Relaxed structures: ZrTi3Si3Ge

Biaxial strain was applied to ZrTi3Si3Ge in the (001) plane. Positive strain is tensile. Indices refer to the conventional cell of the ordered crystal (Pm). The atoms and the rest of the lattice relaxed, so that the only stress is the imposed one.

ZrTi3Si3Ge (Pm), relaxed in r2SCAN (VASP):
{"group": "Pm", "cell": {"a": 5.123, "b": 3.656, "c": 7.223, "beta": 110.61}, "sites": [["Ge", "1b", 0.8683, 0.5, 0.7801], ["Si", "1a", 0.5182, 0, 0.7032], ["Si", "1a", 0.5414, 0, 0.2148], ["Si", "1b", 0.862, 0.5, 0.3006], ["Ti", "1a", 0.9866, 0, 0.5662], ["Ti", "1b", 0.4074, 0.5, 0.4272], ["Ti", "1b", 0.4188, 0.5, 0.9313], ["Zr", "1a", 0.9913, 0, 0.0765]]}

ZrTi3Si3Ge (Pm), +1.2% biaxial strain in the (001) plane, relaxed in r2SCAN (VASP):
{"group": "Pm", "cell": {"a": 5.184, "b": 3.7, "c": 7.172, "beta": 111.11}, "sites": [["Ge", "1b", 0.8676, 0.5, 0.7804], ["Si", "1a", 0.5188, 0, 0.7028], ["Si", "1a", 0.5422, 0, 0.2144], ["Si", "1b", 0.8606, 0.5, 0.3006], ["Ti", "1a", 0.988, 0, 0.568], ["Ti", "1b", 0.4066, 0.5, 0.4257], ["Ti", "1b", 0.418, 0.5, 0.9297], ["Zr", "1a", 0.9922, 0, 0.0783]]}

ZrTi3Si3Ge (Pm), +1.2% biaxial strain in the (001) plane, relaxed in PBEsol (VASP):
{"group": "Pm", "cell": {"a": 5.154, "b": 3.687, "c": 7.093, "beta": 111.02}, "sites": [["Ge", "1b", 0.868, 0.5, 0.7803], ["Si", "1a", 0.5183, 0, 0.7027], ["Si", "1a", 0.5414, 0, 0.2141], ["Si", "1b", 0.8622, 0.5, 0.3013], ["Ti", "1a", 0.9883, 0, 0.5686], ["Ti", "1b", 0.4062, 0.5, 0.4256], ["Ti", "1b", 0.4173, 0.5, 0.9295], ["Zr", "1a", 0.9923, 0, 0.0779]]}

ZrTi3Si3Ge (Pm), +2.4% biaxial strain in the (001) plane, relaxed in r2SCAN (VASP):
{"group": "Pm", "cell": {"a": 5.246, "b": 3.744, "c": 7.126, "beta": 111.59}, "sites": [["Ge", "1b", 0.9136, 0.5, 0.7806], ["Si", "1a", 0.1834, 0, 0.7025], ["Si", "1a", 0.6711, 0, 0.214], ["Si", "1b", 0.4412, 0.5, 0.3005], ["Ti", "1a", 0.5804, 0, 0.5696], ["Ti", "1b", 0.0185, 0.5, 0.4245], ["Ti", "1b", 0.511, 0.5, 0.9284], ["Zr", "1a", 0.0869, 0, 0.0798]]}

ZrTi3Si3Ge (Pm), +2.4% biaxial strain in the (001) plane, relaxed in PBEsol (VASP):
{"group": "Pm", "cell": {"a": 5.215, "b": 3.731, "c": 7.049, "beta": 111.53}, "sites": [["Ge", "1b", 0.8676, 0.5, 0.7806], ["Si", "1a", 0.5185, 0, 0.7023], ["Si", "1a", 0.5419, 0, 0.2137], ["Si", "1b", 0.8611, 0.5, 0.3013], ["Ti", "1a", 0.9894, 0, 0.5702], ["Ti", "1b", 0.4057, 0.5, 0.4243], ["Ti", "1b", 0.4168, 0.5, 0.9282], ["Zr", "1a", 0.993, 0, 0.0794]]}

ZrTi3Si3Ge (Pm), +3.6% biaxial strain in the (001) plane, relaxed in r2SCAN (VASP):
{"group": "Pm", "cell": {"a": 5.307, "b": 3.788, "c": 7.08, "beta": 111.92}, "sites": [["Ge", "1b", 0.9138, 0.5, 0.7808], ["Si", "1a", 0.1833, 0, 0.7023], ["Si", "1a", 0.6705, 0, 0.2138], ["Si", "1b", 0.4419, 0.5, 0.3003], ["Ti", "1a", 0.5808, 0, 0.5709], ["Ti", "1b", 0.0179, 0.5, 0.4236], ["Ti", "1b", 0.5102, 0.5, 0.9275], ["Zr", "1a", 0.0876, 0, 0.0809]]}

ZrTi3Si3Ge (Pm), +3.6% biaxial strain in the (001) plane, relaxed in PBEsol (VASP):
{"group": "Pm", "cell": {"a": 5.276, "b": 3.775, "c": 7.008, "beta": 112.0}, "sites": [["Ge", "1b", 0.8673, 0.5, 0.7807], ["Si", "1a", 0.5186, 0, 0.7021], ["Si", "1a", 0.5423, 0, 0.2134], ["Si", "1b", 0.8601, 0.5, 0.3011], ["Ti", "1a", 0.9907, 0, 0.5717], ["Ti", "1b", 0.405, 0.5, 0.4233], ["Ti", "1b", 0.4164, 0.5, 0.9271], ["Zr", "1a", 0.9936, 0, 0.0807]]}

ZrTi3Si3Ge (Pm), +3.6% biaxial strain in the (001) plane, other dimensions held, relaxed in r2SCAN (VASP):
{"group": "Pm", "cell": {"a": 5.307, "b": 3.788, "c": 7.256, "beta": 111.28}, "sites": [["Ge", "1b", 0.8687, 0.5, 0.781], ["Si", "1a", 0.5178, 0, 0.7028], ["Si", "1a", 0.5421, 0, 0.2142], ["Si", "1b", 0.8599, 0.5, 0.2999], ["Ti", "1a", 0.9869, 0, 0.5677], ["Ti", "1b", 0.4074, 0.5, 0.4255], ["Ti", "1b", 0.4197, 0.5, 0.9299], ["Zr", "1a", 0.9915, 0, 0.0789]]}

ZrTi3Si3Ge (Pm), +3.6% biaxial strain in the (001) plane, other dimensions held, relaxed in PBEsol (VASP):
{"group": "Pm", "cell": {"a": 5.276, "b": 3.775, "c": 7.178, "beta": 111.17}, "sites": [["Ge", "1b", 0.8689, 0.5, 0.7809], ["Si", "1a", 0.5177, 0, 0.7028], ["Si", "1a", 0.5412, 0, 0.2139], ["Si", "1b", 0.8615, 0.5, 0.3005], ["Ti", "1a", 0.9874, 0, 0.5684], ["Ti", "1b", 0.4069, 0.5, 0.4254], ["Ti", "1b", 0.4188, 0.5, 0.9296], ["Zr", "1a", 0.9917, 0, 0.0784]]}
